Relaxed structures: In2GaAlSb4

In In2GaAlSb4, a fraction x of the Ga atoms was replaced by B. Every composition used one cell of 24 atoms with 3 of these sites, and the atoms and the lattice relaxed.

In2GaAlSb4 (P1), relaxed in PBEsol (VASP):
24
Lattice="1.3542 -4.4766 -7.6343 -6.0819 2.2373 -7.6392 7.4336 6.7112 0.0072" pbc="T T T"
In -1.362 -0.002 -13.361
Sb -0.571 2.235 -11.912
Ga -5.398 -0.001 -11.456
Ga 2.036 2.235 -11.449
Sb 2.618 -0.002 -10.044
Sb 2.618 4.473 -10.043
In -2.043 2.236 -9.553
In 5.392 4.472 -9.546
Sb -1.261 -0.001 -8.097
Sb 6.173 2.235 -8.091
Sb -1.262 4.474 -8.097
Al 1.361 -0.001 -7.63
Al -6.075 2.238 -7.636
Al 1.36 4.474 -7.629
Sb 1.942 -2.239 -6.206
Sb 1.941 2.236 -6.205
Sb 1.94 6.711 -6.204
In 4.719 2.236 -5.721
In 4.718 6.711 -5.72
Sb -1.925 2.237 -4.278
Sb 5.51 4.473 -4.272
Ga 0.683 2.237 -3.816
Sb 1.265 -0.001 -2.411
In 4.038 4.474 -1.913

In2BAlSb4 (P1), relaxed in PBEsol (VASP):
24
Lattice="1.2785 -4.2867 -7.3927 -5.9472 2.1451 -7.4353 7.2249 6.4309 0.041" pbc="T T T"
Al 2.551 4.289 -14.774
In -1.384 0.001 -12.865
Sb -0.319 2.145 -11.509
B 1.922 2.146 -11.114
Sb 2.406 0.002 -9.952
Sb 2.405 4.289 -9.953
In -2.08 2.145 -9.389
In 5.145 4.288 -9.348
Sb -1.331 0.001 -7.86
Sb -1.331 4.289 -7.861
Sb 5.894 2.145 -7.819
Al 1.273 0.001 -7.38
Al 1.273 4.288 -7.38
Sb 1.777 -2.143 -5.774
Sb 1.777 2.144 -5.774
Sb 1.777 6.432 -5.775
In 4.562 2.143 -5.43
In 4.562 6.431 -5.431
Sb -1.597 2.145 -4.115
Sb 5.628 4.288 -4.074
B 0.644 -2.143 -3.721
B 0.644 2.145 -3.721
Sb 1.127 0.001 -2.559
In 3.867 4.287 -1.954
